Crystal record: Cu2Te3 (R-3m)

The starting structure is a calculated one from the Alexandria database (agm003193523).

We optimised the atoms and lattice with plane-wave r2SCAN+D3(BJ) in our DFT code, keeping the symmetry. We then ran the hybrid HSEsol (our DFT code) on the result. For comparison we relaxed it with the hybrid HSE06+D3(BJ) (our DFT code) and rVV10 (our DFT code).

Computing times, on virtual CPUs of a shared AMD EPYC server
Method | k-points | One run
r2SCAN+D3(BJ) (our DFT code) | 11×11×11 | 92 s on 1 CPU
r2SCAN+D3(BJ) (VASP) | 11×11×11 | not given
rVV10 (our DFT code) | 11×11×11 | 63 s on 1 CPU
r2SCAN (our DFT code) | 11×11×11 | 2 min on 1 CPU
rMS-RPBEl (VASP) | 11×11×11 | not given
HSEsol (our DFT code) | 9×9×9 | 52 s on 8 CPUs
HSE06+D3(BJ) (our DFT code) | 9×9×9 | 47 s on 8 CPUs
One run is the wall time to compute the 5-atom cell from scratch, at fixed geometry with those k-points, plus any analysis of its bands, orbitals and charges, which differs between methods.

A machine-learned potential finds that this structure, once disturbed, distorts and gains at least 38 meV per atom. HSE06+D3(BJ) (our DFT code): In tests on layered crystals, this functional made a layer's own lattice about 1% too small, and put the layers about 3% too close. HSE06+D3(BJ) tends to make a metal's bands too wide and its moments too large, so a GGA is often nearer to measurement. HSEsol tends to make a metal's bands too wide and its moments too large, so a GGA is often nearer to measurement. HSEsol is HSE06's screened hybrid on PBEsol in place of PBE. The density of states is a broadened average over interpolated bands, and can be 20% or more from the value at the Fermi level itself. The k-mesh alone can make changes of about 3% in the density of states, so its trend here is hardly resolved.

The crystal is trigonal (R-3m). Its primitive cell in extended XYZ format, in Å:
5
Lattice="1.9588 3.3928 0 -1.9588 3.3928 0 0 -2.2619 8.2468" pbc="T T T"
Cu 0 2.262 1.606
Cu 0 2.262 6.64
Te 0 0 0
Te 0 0 5.317
Te 0 4.524 2.93

Property | Method and value
Formation energy (eV/atom) | r2SCAN+D3(BJ) gives 0.025, HSE06+D3(BJ) gives 0.007, rVV10 gives 0.047
Volume per atom (Å³) | r2SCAN+D3(BJ) gives 21.92, HSE06+D3(BJ) gives 20.84, rVV10 gives 23.68
Bulk modulus (GPa) | rVV10 gives 55
Density of states at E_F (states/eV per atom) | r2SCAN+D3(BJ) gives 0.55, HSE06+D3(BJ) gives 0.48, rVV10 gives 0.61, HSEsol gives 0.47
Highest phonon at Γ (cm⁻¹) | rVV10 gives 149

It has no band gap in r2SCAN+D3(BJ). It has none in HSEsol or HSE06+D3(BJ) either.

At 0 K, rVV10 finds it unstable, with imaginary vibration at the zone centre (down to 30i cm⁻¹). In r2SCAN+D3(BJ) it is unstable against its elements.